Relaxed structures: Sr5CdO6

One point defect at a time was put into Sr5CdO6: Sr vacancy (site 1 of 3); Sr vacancy (site 3 of 3); Li interstitial. The perfect cell has 24 atoms. Its lattice was held, and the atoms relaxed.

A neutral Sr vacancy (site 1 of 3) in Sr5CdO6 (Pmmm), 24-atom cell, spin-polarized, relaxed in PBEsol (VASP):
23
Lattice="-3.5824 5.0846 0 -3.5824 -5.0846 0 3.5824 0 10.6793" pbc="T T T"
Sr -3.582 -2.542 0.086
O -1.78 -2.542 1.821
Sr -5.374 0 1.826
Sr -1.791 0 1.826
O -1.802 2.542 1.821
Sr -3.582 2.542 3.581
O -3.582 -0.018 3.661
O 0 0.018 3.661
Sr -3.582 -2.542 3.875
O -1.664 -2.542 5.276
O -1.919 2.542 5.276
Cd -1.791 0 5.366
Cd 1.791 0 5.366
O 0 -0.111 6.922
O -3.582 0.111 6.922
Sr 0 -2.542 7.063
Sr -1.791 0 8.744
Sr 1.791 0 8.744
O -1.644 -2.542 9.034
O -1.939 2.542 9.034
Sr 0 2.542 10.56
O 0 0.022 10.663
O 0 5.062 10.663

A neutral Sr vacancy (site 3 of 3) in Sr5CdO6 (Pmmm), 24-atom cell, spin-polarized, relaxed in PBEsol (VASP):
{"group": "Fmmm", "cell": {"a": 7.165, "b": 10.169, "c": 21.359}, "sites": [["Cd", "8f", 0.25, 0.25, 0.25], ["O", "8d", 0.25, 0, 0.25], ["O", "8h", 0, 0.2334, 0.5], ["O", "16m", 0, 0.2478, 0.1727], ["O", "16n", 0.2302, 0, 0.4081], ["Sr", "4b", 0, 0, 0.5], ["Sr", "8i", 0, 0, 0.1656], ["Sr", "8i", 0, 0, 0.3266], ["Sr", "16j", 0.25, 0.25, 0.0837]]}

A neutral Li interstitial in Sr5CdO6 (Pmmm), 24-atom cell, relaxed in PBEsol (VASP):
25
Lattice="-3.5824 5.0846 0 -3.5824 -5.0846 0 3.5824 0 10.6793" pbc="T T T"
Sr -3.595 -2.602 0.086
O -3.61 -0.061 0.118
Sr -3.57 2.482 0.086
O -3.555 5.024 0.118
Sr -5.374 -0.093 1.82
O -1.791 -2.617 1.85
O -1.791 2.444 1.869
Sr -1.791 -0.078 1.955
O -3.588 -0.111 3.596
O 0.005 -0.111 3.596
Sr -3.535 -2.656 3.699
Sr -3.63 2.429 3.699
Cd -1.791 4.867 4.986
Cd -1.791 0.104 5.448
O -1.791 2.559 5.361
O -1.791 -2.98 5.493
Li -1.791 -4.088 6.992
Sr 0.084 -2.347 7.139
Sr -0.084 2.738 7.139
O -3.711 0.122 7.321
O 0.129 0.122 7.321
O -1.791 -2.585 8.851
Sr -1.791 0.035 8.9
O -1.791 2.548 8.99
Sr 1.791 -0.058 9.201
